Relaxed structures: Ga5P4As

One point defect at a time was put into Ga5P4As: As-on-P antisite (site 3 of 4); P vacancy (site 4 of 4). The perfect cell has 30 atoms. Its lattice was held, and the atoms relaxed.

A neutral As-on-P antisite (site 3 of 4) in Ga5P4As (Cm), 30-atom cell, relaxed in PBEsol:
30
Lattice="6.4258 -5.8183 -0.0019 6.4258 5.8183 -0.0019 -4.6758 0 8.26" pbc="T T T"
P 8.762 -1.929 0.446
As 2.337 0 0.448
P 8.762 1.929 0.446
Ga 2.943 -1.99 1.697
Ga 9.344 0 1.667
Ga 2.943 1.99 1.697
P 5.274 -1.943 2.03
P 11.673 0 2.039
P 5.274 1.943 2.03
Ga 5.872 -3.877 3.231
Ga 5.857 0 3.237
Ga 5.872 3.877 3.231
P 1.744 -1.945 3.721
P 8.157 0 3.704
P 1.744 1.945 3.721
Ga 2.288 0 4.943
Ga 2.259 -3.888 4.953
Ga 2.259 3.888 4.953
As 4.663 -3.875 5.344
As 4.663 3.875 5.344
As 4.678 0 5.365
Ga -1.114 0 6.62
Ga 5.269 -1.949 6.673
Ga 5.269 1.949 6.673
P 1.163 -3.872 7.034
P 1.197 0 7.023
P 1.163 3.872 7.034
Ga 1.769 -1.939 8.246
Ga 8.13 0 8.241
Ga 1.769 1.939 8.246

A neutral P vacancy (site 4 of 4) in Ga5P4As (Cm), 30-atom cell, relaxed in PBEsol:
29
Lattice="6.4258 -5.8183 -0.0019 6.4258 5.8183 -0.0019 -4.6758 0 8.26" pbc="T T T"
P 8.79 -1.888 0.403
P 2.365 -0.051 0.405
Ga 6.32 1.939 0.506
P 8.73 1.939 0.5
Ga 2.627 1.939 1.585
Ga 2.965 -1.956 1.711
Ga 9.391 0.017 1.709
P 5.296 -1.934 2.029
P -1.13 -0.005 2.031
Ga 5.879 0.175 2.974
Ga 5.879 3.704 2.974
Ga 5.858 -3.879 3.249
P 1.72 -1.931 3.719
P 8.146 -0.009 3.717
P 1.759 1.939 3.749
Ga 2.261 -3.879 4.932
Ga 2.293 -0.002 5.017
Ga 2.293 3.881 5.017
As 4.73 0.033 5.236
As 4.73 3.846 5.236
As 4.672 -3.879 5.374
Ga 5.345 -1.906 6.62
Ga -1.081 -0.033 6.622
Ga 5.218 1.939 6.667
P 1.153 -3.879 7.019
P 1.209 0.088 7.149
P 1.209 3.79 7.149
Ga 1.746 -1.943 8.227
Ga 8.172 0.003 8.225
